Relaxed structures: BN

Films of BN with (10-10) faces were cut to different thicknesses. Each has the bulk's composition, and bare surfaces. The in-plane lattice was held at the bulk's, and all atoms relaxed.

The (10-10) surface of BN (P63mc), 15.5 Å film, relaxed in PBE (Quantum ESPRESSO):
28
Lattice="2.5543 0 0 0 4.2244 0 0 0 27.0099" pbc="T T F"
N 1.277 2.706 6.558
B 1.277 4.089 6.726
N 0 0.548 7.142
B 0 2.129 7.127
N 0 2.633 8.724
B 0 4.192 8.737
N 1.277 0.52 9.435
B 1.277 2.11 9.44
N 1.277 2.631 10.93
B 1.277 4.209 10.926
N 0 0.519 11.657
B 0 2.103 11.662
N 0 2.631 13.14
B 0 4.213 13.135
N 1.277 0.518 13.87
B 1.277 2.101 13.875
B 1.277 4.215 15.348
N 1.277 2.631 15.353
N 0 0.518 16.08
B 0 2.097 16.084
N 0 2.633 17.575
B 0 4.223 17.57
N 1.277 0.521 18.285
B 1.277 2.08 18.273
B 1.277 0.017 19.883
N 1.277 2.66 19.868
B 0 1.977 20.284
N 0 0.594 20.452

The (10-10) surface of BN (P63mc), 19.9 Å film, relaxed in PBE (Quantum ESPRESSO):
36
Lattice="2.5543 0 0 0 4.2244 0 0 0 31.4341" pbc="T T F"
N 1.277 2.706 6.558
B 1.277 4.089 6.726
N 0 0.548 7.142
B 0 2.129 7.127
N 0 2.633 8.724
B 0 4.192 8.737
N 1.277 0.52 9.435
B 1.277 2.11 9.439
N 1.277 2.631 10.929
B 1.277 4.209 10.926
N 0 0.519 11.657
B 0 2.103 11.661
N 0 2.63 13.138
B 0 4.212 13.136
N 1.277 0.518 13.872
B 1.277 2.101 13.874
N 1.277 2.63 15.349
B 1.277 4.213 15.348
N 0 0.518 16.085
B 0 2.101 16.086
N 0 2.63 17.562
B 0 4.213 17.56
N 1.277 0.518 18.296
B 1.277 2.1 18.299
N 1.277 2.631 19.777
B 1.277 4.215 19.773
N 0 0.518 20.505
B 0 2.097 20.508
N 0 2.633 21.999
B 0 4.223 21.995
N 1.277 0.521 22.71
B 1.277 2.08 22.697
B 1.277 0.017 24.307
N 1.277 2.66 24.292
B 0 1.977 24.708
N 0 0.594 24.876
